AgGaVO4 (Imma)

The starting structure is that of LiRhTiO4 (Imma), with Ti replaced by V, Rh replaced by Ga, and Li replaced by Ag.

VASP relaxed the atoms and the lattice in PBE+U, with PBE PAW potentials (O, V_pv, Ga_d, Ag), a 520 eV cutoff, Gaussian smearing of 0.05 eV, U = 3.25 eV on V d and 5×5×5 k-points along the computed cell's own vectors. r2SCAN was run once at that geometry, with no U, from the same starting spins. The spins are collinear and spin–orbit coupling is left out, so no moment has an orbital part. An atom's moment is the part within a sphere round it, so the atoms' moments needn't add up to the cell's. In a test, such moments on V to Ni lay typically 0.2 to 0.4 μB from measured ordered moments. In a test, a search of spin orders like the one below ended with antiparallel spins for three in four known antiferromagnets, and with parallel ones for seven in eight ferromagnets.

Computing times, on virtual CPUs of a shared Intel Xeon server
Method | k-points | Work | Runs | Total CPU time
PBE+U (VASP) | 5×5×5 | 1 cell of 14 atoms, relaxed | 12 | 21 h
r2SCAN (VASP) | 5×5×5 | 1 cell of 14 atoms, fixed geometry | 1 | 46 min
A total includes any relaxation, mostly from another method's geometry, and further runs for band edges, spin states, other properties or references, whose cells and meshes can differ.

The PBE+U formation energy is against the pure elements, each relaxed by the same method but with no U on V. It includes the fitted corrections of Wang et al. (2021) that the Materials Project uses: −0.687 eV for each O and −1.700 eV for each V. In a test on known compounds, such values lay typically 0.05 eV per atom from measured enthalpies, and over 0.18 in one case of ten. It doesn't show whether the crystal is stable against other compounds.

The crystal is orthorhombic (Imma). Its 14-atom cell in POSCAR format:
AgGaVO4
1.0
-3.0791 3.1073 4.4089
3.0791 -3.1073 4.4089
3.0791 3.1073 -4.4089
O V Ga Ag
8 2 2 2
Direct
0.7747 0.2317 0.5429
0.1888 0.2317 0.9571
0.777 0.2378 0.9609
0.777 0.8161 0.5391
0.2253 0.7683 0.4571
0.8112 0.7683 0.0429
0.223 0.7622 0.0391
0.223 0.1839 0.4609
0 0 0.5
0 0.5 0
0 0 0
0.5 0 0.5
0.6248 0.3748 0.25
0.3752 0.6252 0.75

Spin moments in μB, in the same order of atoms:
PBE+U: 0.00 0.00 0.02 −0.02 0.00 0.00 0.02 −0.02 1.09 −1.09 0.00 0.00 0.00 0.00
r2SCAN: 0.00 0.00 0.02 −0.02 0.00 0.00 0.02 −0.02 1.14 −1.14 0.00 0.00 0.00 0.00

Net spin moment of the 14-atom cell: PBE+U gives 0.00 μB, r2SCAN gives 0.00 μB
Formation energy: PBE+U gives −1.821 eV/atom
Volume: PBE+U gives 12.05 Å³ per atom

In PBE+U the state given has antiparallel spins that cancel, and a gap at the computed k-points. Its spins started with sizes of 3 μB on V. The crystal was first relaxed from a start with parallel spins, and two other patterns of signs were then tried at that geometry. The lower lay 178 meV per atom of V below the first state, so it was relaxed in its turn and is the one given. The first had parallel spins, with a net moment of 2.00 μB for this cell. An order that wasn't tried may lie lower. The relaxation kept the symmetry of the atoms and their starting spins. Any distortions of under 0.02 Å were then averaged out.